Relaxed structures: MnN

Biaxial strain was applied to MnN in the (110) plane. Positive strain is tensile. The atoms and the rest of the lattice relaxed, so that the only stress is the imposed one.

MnN (F-43m), -2% biaxial strain in the (110) plane, relaxed in PBEsol (VASP):
{"group": "Imm2", "cell": {"a": 2.915, "b": 3.062, "c": 4.122}, "sites": [["Mn", "2a", 0, 0, 0.9928], ["N", "2b", 0, 0.5, 0.7572]]}

MnN (F-43m), -2% biaxial strain in the (110) plane, relaxed in r2SCAN (VASP):
{"group": "Imm2", "cell": {"a": 2.932, "b": 3.072, "c": 4.147}, "sites": [["Mn", "2a", 0, 0, 0.0064], ["N", "2b", 0, 0.5, 0.2436]]}

MnN (F-43m), -2% biaxial strain in the (110) plane, relaxed in PBE (SIESTA):
{"group": "Imm2", "cell": {"a": 2.953, "b": 3.102, "c": 4.177}, "sites": [["Mn", "2a", 0, 0, 0.9928], ["N", "2b", 0, 0.5, 0.7572]]}

MnN (F-43m), -1% biaxial strain in the (110) plane, relaxed in PBEsol (VASP):
{"group": "Imm2", "cell": {"a": 2.945, "b": 3.022, "c": 4.164}, "sites": [["Mn", "2a", 0, 0, 0.996], ["N", "2b", 0, 0.5, 0.754]]}

MnN (F-43m), +1% biaxial strain in the (110) plane, relaxed in PBEsol (VASP):
{"group": "Imm2", "cell": {"a": 2.922, "b": 3.004, "c": 4.248}, "sites": [["Mn", "2a", 0, 0, 0.9958], ["N", "2b", 0, 0.5, 0.7542]]}

MnN (F-43m), +1% biaxial strain in the (110) plane, relaxed in PBE (SIESTA):
{"group": "Imm2", "cell": {"a": 2.963, "b": 3.044, "c": 4.304}, "sites": [["Mn", "2a", 0, 0, 0.0042], ["N", "2b", 0, 0.5, 0.2458]]}

MnN (F-43m), +2% biaxial strain in the (110) plane, relaxed in PBEsol (VASP):
{"group": "Imm2", "cell": {"a": 2.867, "b": 3.034, "c": 4.29}, "sites": [["Mn", "2a", 0, 0, 0.0081], ["N", "2b", 0, 0.5, 0.2419]]}

MnN (F-43m), +2% biaxial strain in the (110) plane, relaxed in r2SCAN (VASP):
{"group": "Imm2", "cell": {"a": 2.908, "b": 3.052, "c": 4.316}, "sites": [["Mn", "2a", 0, 0, 0.994], ["N", "2b", 0, 0.5, 0.756]]}

MnN (F-43m), +2% biaxial strain in the (110) plane, other dimensions held, relaxed in PBEsol (VASP):
{"group": "Imm2", "cell": {"a": 2.974, "b": 3.034, "c": 4.29}, "sites": [["Mn", "2a", 0, 0, 0.0029], ["N", "2b", 0, 0.5, 0.2471]]}

MnN (F-43m), +2% biaxial strain in the (110) plane, other dimensions held, relaxed in r2SCAN (VASP):
{"group": "Imm2", "cell": {"a": 2.992, "b": 3.052, "c": 4.316}, "sites": [["Mn", "2a", 0, 0, 0.9977], ["N", "2b", 0, 0.5, 0.7523]]}
